Relaxed structures: V2O

In V2O, every V atom was replaced by Cr, Ge or Zr. Each began in the structure of V2O, and the atoms and the lattice relaxed within its symmetry.

V2O (P-3m1), relaxed in MS2 (VASP):
{"group": "P-3m1", "cell": {"a": 2.673, "c": 5.03}, "sites": [["O", "1a", 0, 0, 0], ["V", "2d", "1/3", "2/3", 0.2747]]}

Cr2O (P-3m1), not the ground state, unstable to distortion according to a learned potential, relaxed in r2SCAN (our DFT code) (doubtful):
{"group": "P-3m1", "cell": {"a": 2.555, "c": 4.989}, "sites": [["Cr", "2d", "1/3", "2/3", 0.2815], ["O", "1a", 0, 0, 0]]}

Cr2O (P-3m1), not the ground state, unstable to distortion according to a learned potential, relaxed in PBEsol (our DFT code) (doubtful):
{"group": "P-3m1", "cell": {"a": 2.548, "c": 4.929}, "sites": [["Cr", "2d", "1/3", "2/3", 0.2836], ["O", "1a", 0, 0, 0]]}

Cr2O (P-3m1), not the ground state, unstable to distortion according to a learned potential, relaxed in MS2 (VASP) (doubtful):
{"group": "P-3m1", "cell": {"a": 2.547, "c": 5.024}, "sites": [["Cr", "2d", "1/3", "2/3", 0.2792], ["O", "1a", 0, 0, 0]]}

Cr2O (P-3m1), not the ground state, unstable to distortion according to a learned potential, relaxed in HSE06 (our DFT code) (doubtful):
{"group": "P-3m1", "cell": {"a": 2.529, "c": 5.038}, "sites": [["Cr", "2d", "1/3", "2/3", 0.2772], ["O", "1a", 0, 0, 0]]}

Cr2O (P-3m1), not the ground state, unstable to distortion according to a learned potential, relaxed in HISS (our DFT code) (doubtful):
{"group": "P-3m1", "cell": {"a": 2.525, "c": 5.03}, "sites": [["Cr", "2d", "1/3", "2/3", 0.2776], ["O", "1a", 0, 0, 0]]}

Ge2O (P-3m1), unstable to distortion according to a learned potential, relaxed in r2SCAN (our DFT code):
{"group": "P-3m1", "cell": {"a": 2.872, "c": 6.273}, "sites": [["Ge", "2d", "1/3", "2/3", 0.2505], ["O", "1a", 0, 0, 0]]}

Ge2O (P-3m1), unstable to distortion according to a learned potential, relaxed in MS2 (VASP):
{"group": "P-3m1", "cell": {"a": 2.878, "c": 5.847}, "sites": [["Ge", "2d", "1/3", "2/3", 0.2681], ["O", "1a", 0, 0, 0]]}

Ge2O (P-3m1), unstable to distortion according to a learned potential, relaxed in HSE06 (our DFT code):
{"group": "P-3m1", "cell": {"a": 2.891, "c": 5.955}, "sites": [["Ge", "2d", "1/3", "2/3", 0.2621], ["O", "1a", 0, 0, 0]]}

Ge2O (P-3m1), unstable to distortion according to a learned potential, relaxed in HISS (our DFT code):
{"group": "P-3m1", "cell": {"a": 2.856, "c": 6.173}, "sites": [["Ge", "2d", "1/3", "2/3", 0.2523], ["O", "1a", 0, 0, 0]]}

Zr2O (P-3m1), relaxed in MS2 (VASP):
{"group": "P-3m1", "cell": {"a": 3.274, "c": 5.162}, "sites": [["O", "1a", 0, 0, 0], ["Zr", "2d", "1/3", "2/3", 0.2571]]}

Cr2O (P-3m1), held on the lattice of V2O, spin-polarized, relaxed in r2SCAN (our DFT code):
{"group": "P-3m1", "cell": {"a": 2.675, "c": 5.03}, "sites": [["Cr", "2d", "1/3", "2/3", 0.2813], ["O", "1a", 0, 0, 0]]}

Cr2O (P-3m1), held on the lattice of V2O, spin-polarized, relaxed in PBEsol (our DFT code):
{"group": "P-3m1", "cell": {"a": 2.666, "c": 4.978}, "sites": [["Cr", "2d", "1/3", "2/3", 0.281], ["O", "1a", 0, 0, 0]]}

Cr2O (P-3m1), held on the lattice of V2O, spin-polarized, relaxed in MS2 (VASP) (doubtful):
{"group": "P-3m1", "cell": {"a": 2.673, "c": 5.03}, "sites": [["Cr", "2d", "1/3", "2/3", 0.2767], ["O", "1a", 0, 0, 0]]}

Cr2O (P-3m1), held on the lattice of V2O, spin-polarized, relaxed in HSE06 (our DFT code):
{"group": "P-3m1", "cell": {"a": 2.655, "c": 5.007}, "sites": [["Cr", "2d", "1/3", "2/3", 0.2725], ["O", "1a", 0, 0, 0]]}

Cr2O (P-3m1), held on the lattice of V2O, spin-polarized, relaxed in HISS (our DFT code):
{"group": "P-3m1", "cell": {"a": 2.656, "c": 4.973}, "sites": [["Cr", "2d", "1/3", "2/3", 0.2715], ["O", "1a", 0, 0, 0]]}
